Relaxed structures: GaAlNP

In GaAlNP, every Ga atom was replaced by B, Sb or Tl. Each began in the structure of GaAlNP, and the atoms and the lattice relaxed within its symmetry.

GaAlNP (R3m), relaxed in PBEsol (VASP):
{"group": "R3m", "cell": {"a": 3.456, "c": 17.474}, "sites": [["Al", "3a", 0, 0, 0.9871], ["Ga", "3a", 0, 0, 0.5137], ["N", "3a", 0, 0, 0.6269], ["P", "3a", 0, 0, 0.1224]]}

SbAlNP (R3m), unstable to distortion according to a learned potential, relaxed in PBEsol (VASP):
{"group": "R3m", "cell": {"a": 3.088, "c": 23.826}, "sites": [["Al", "3a", 0, 0, 0.9906], ["N", "3a", 0, 0, 0.6305], ["P", "3a", 0, 0, 0.0907], ["Sb", "3a", 0, 0, 0.5382]]}

SbAlNP (R3m), held on the lattice of GaAlNP, relaxed in PBEsol (VASP):
{"group": "R3m", "cell": {"a": 3.455, "c": 17.476}, "sites": [["Al", "3a", 0, 0, 0.977], ["N", "3a", 0, 0, 0.6479], ["P", "3a", 0, 0, 0.105], ["Sb", "3a", 0, 0, 0.52]]}
